Relaxed structures: Pb8Cd2SeS5Te4

In Pb8Cd2SeS5Te4, every Pb atom was replaced by Ge or Hg. Each began in the structure of Pb8Cd2SeS5Te4, and the atoms and the lattice relaxed within its symmetry.

Pb8Cd2SeS5Te4 (Cm), relaxed in PBEsol:
{"group": "Cm", "cell": {"a": 34.911, "b": 4.262, "c": 7.414, "beta": 93.98}, "sites": [["Cd", "2a", 0.0005, 0.5, 0.4833], ["Cd", "2a", 0.0009, 0, 0.0082], ["Pb", "2a", 0.0865, 0, 0.7004], ["Pb", "2a", 0.0882, 0.5, 0.1934], ["Pb", "2a", 0.2019, 0, 0.4034], ["Pb", "2a", 0.203, 0.5, 0.8993], ["Pb", "2a", 0.296, 0, 0.1011], ["Pb", "2a", 0.2967, 0.5, 0.5968], ["Pb", "2a", 0.411, 0, 0.8065], ["Pb", "2a", 0.4118, 0.5, 0.2978], ["S", "2a", 0.0399, 0, 0.3448], ["S", "2a", 0.0414, 0.5, 0.8567], ["S", "2a", 0.2498, 0.5, 0.2519], ["S", "2a", 0.2502, 0, 0.7502], ["S", "2a", 0.4604, 0, 0.1494], ["Se", "2a", 0.4623, 0.5, 0.6537], ["Te", "2a", 0.1452, 0.5, 0.5528], ["Te", "2a", 0.1454, 0, 0.0482], ["Te", "2a", 0.3538, 0.5, 0.9515], ["Te", "2a", 0.3549, 0, 0.4505]]}

Ge8Cd2SeS5Te4 (Cm), unstable to distortion according to a learned potential, relaxed in r2SCAN:
{"group": "Cm", "cell": {"a": 32.189, "b": 4.009, "c": 7.573, "beta": 95.71}, "sites": [["Cd", "2a", 0.0007, 0, 0.9971], ["Cd", "2a", 0.4996, 0, 0.4771], ["Ge", "2a", 0.0949, 0, 0.6741], ["Ge", "2a", 0.0959, 0.5, 0.1801], ["Ge", "2a", 0.2051, 0.5, 0.8775], ["Ge", "2a", 0.2053, 0, 0.3755], ["Ge", "2a", 0.296, 0, 0.0511], ["Ge", "2a", 0.2961, 0.5, 0.5501], ["Ge", "2a", 0.4044, 0, 0.7584], ["Ge", "2a", 0.407, 0.5, 0.2553], ["S", "2a", 0.0469, 0, 0.4119], ["S", "2a", 0.0471, 0.5, 0.9263], ["S", "2a", 0.2484, 0, 0.785], ["S", "2a", 0.2485, 0.5, 0.2832], ["S", "2a", 0.4516, 0, 0.1727], ["Se", "2a", 0.4533, 0.5, 0.6724], ["Te", "2a", 0.1491, 0.5, 0.575], ["Te", "2a", 0.1494, 0, 0.0741], ["Te", "2a", 0.3502, 0, 0.4508], ["Te", "2a", 0.3503, 0.5, 0.9524]]}

Hg8Cd2SeS5Te4 (Cm), unstable to distortion according to a learned potential, relaxed in r2SCAN:
{"group": "Cm", "cell": {"a": 38.776, "b": 4.128, "c": 6.952, "beta": 98.4}, "sites": [["Cd", "2a", 0.0116, 0.5, 0.4937], ["Cd", "2a", 0.4744, 0.5, 0.9318], ["Hg", "2a", 0.0764, 0.5, 0.9897], ["Hg", "2a", 0.1, 0, 0.5326], ["Hg", "2a", 0.202, 0, 0.0128], ["Hg", "2a", 0.2062, 0.5, 0.5446], ["Hg", "2a", 0.2907, 0.5, 0.9704], ["Hg", "2a", 0.2958, 0, 0.4433], ["Hg", "2a", 0.3878, 0, 0.9057], ["Hg", "2a", 0.4188, 0.5, 0.3484], ["S", "2a", 0.0689, 0.5, 0.337], ["S", "2a", 0.2402, 0, 0.7682], ["S", "2a", 0.2635, 0.5, 0.2623], ["S", "2a", 0.4425, 0, 0.7688], ["S", "2a", 0.4799, 0.5, 0.305], ["Se", "2a", 0.0336, 0, 0.7819], ["Te", "2a", 0.1342, 0.5, 0.7977], ["Te", "2a", 0.168, 0, 0.3175], ["Te", "2a", 0.3352, 0.5, 0.7117], ["Te", "2a", 0.3701, 0, 0.2769]]}

Hg8Cd2SeS5Te4 (Cm), held on the lattice of Pb8Cd2SeS5Te4, relaxed in PBEsol:
{"group": "Cm", "cell": {"a": 34.898, "b": 4.263, "c": 7.414, "beta": 93.98}, "sites": [["Cd", "2a", 0.0026, 0, 0.9768], ["Cd", "2a", 0.0128, 0.5, 0.5335], ["Hg", "2a", 0.093, 0.5, 0.1931], ["Hg", "2a", 0.0937, 0, 0.7262], ["Hg", "2a", 0.1907, 0.5, 0.8773], ["Hg", "2a", 0.1965, 0, 0.4306], ["Hg", "2a", 0.2842, 0.5, 0.6698], ["Hg", "2a", 0.2945, 0, 0.2098], ["Hg", "2a", 0.4088, 0.5, 0.1872], ["Hg", "2a", 0.4201, 0, 0.7196], ["S", "2a", 0.0549, 0.5, 0.8578], ["S", "2a", 0.2301, 0, 0.7348], ["S", "2a", 0.2603, 0.5, 0.3552], ["S", "2a", 0.4456, 0, 0.0316], ["S", "2a", 0.4758, 0.5, 0.6528], ["Se", "2a", 0.0401, 0, 0.2981], ["Te", "2a", 0.1354, 0.5, 0.5565], ["Te", "2a", 0.1564, 0, 0.0987], ["Te", "2a", 0.3266, 0.5, 0.9863], ["Te", "2a", 0.3777, 0, 0.4043]]}
